Crystal record: Hf2Nb4C3 (C2/m)

This crystal was modelled from Nb2C (P-3m1) by replacing 33.3% of the Nb by Hf in an ordered pattern.

PBEsol: plane-wave DFT (our DFT code), gave the structure
HSE06: hybrid DFT (our DFT code), relaxed for itself
PET-OMat-S: machine-learned potential, relaxed for itself

Computing times, on virtual CPUs of a shared AMD EPYC server
Method | k-points | One run
PBEsol (our DFT code) | 7×7×7 | 87 s on 1 CPU
mBEEF (VASP) | 7×7×7 | not given
r2SCAN (our DFT code) | 7×7×7 | 66 s on 1 CPU
HSE06 (our DFT code) | 7×7×7 | 68 s on 8 CPUs
PET-OMat-S | n/a | under 1 s on 1 CPU
PBEsol+DMFT (w2dynamics) | 6×8×8 | not given
One run is the wall time to compute the 9-atom cell from scratch, at fixed geometry with those k-points, plus any analysis of its bands, orbitals and charges, which differs between methods. DMFT's k-points and times are for primitive cells, which can have fewer atoms, and one run covers its bands and all the iterations of its loop.

The formation energy's elemental references include diamond-cubic C. HSE06 tends to make a metal's bands too wide and its moments too large, so a GGA is often nearer to measurement. The density of states is a broadened average over interpolated bands, and can be 20% or more from the value at the Fermi level itself.

data_Hf2Nb4C3
_symmetry_space_group_name_H-M 'C2/m'
_symmetry_Int_Tables_number 12
_cell_length_a 5.377
_cell_length_b 9.598
_cell_length_c 5.067
_cell_angle_alpha 90
_cell_angle_beta 96.9
_cell_angle_gamma 90
loop_
_atom_site_label
_atom_site_fract_x
_atom_site_fract_y
_atom_site_fract_z
C1 0 0.1702 0
C2 0 0.5 0
Hf1 0.1941 0 0.257
Nb1 0.1962 0.3321 0.2425

At 0 K, PBEsol finds no imaginary vibration at the zone centre. Its PBEsol energy of mixing from Nb2C and Hf2C in the P-3m1 structure is −7 meV/atom.

Formation energy (eV/atom): PBEsol gives −0.601, HSE06 gives −0.686, PET-OMat-S gives −0.554
Volume per atom (Å³): PBEsol gives 14.42, HSE06 gives 14.60, PET-OMat-S gives 14.95
Bulk modulus (GPa): PBEsol gives 202, PET-OMat-S gives 174
Density of states within 0.4 eV of E_F (states/eV per atom): PBEsol gives 0.47, HSE06 gives 0.27
Shear modulus (GPa): PBEsol gives 104, PET-OMat-S gives 65
Debye temperature from elasticity (K): PBEsol gives 444, PET-OMat-S gives 357

It has no band gap in PBEsol, and the states at the Fermi level are mainly Nb d and Hf d. It has none in HSE06 either. Dynamical mean-field theory (PBEsol+DMFT in w2dynamics; U = 3 eV and J = 0.48 eV on Nb d) describes the paramagnet at 600 K. Such results depend on U and J. The paramagnet is a Fermi liquid. It has a mass enhancement of 1.1 and no large unscreened d moment.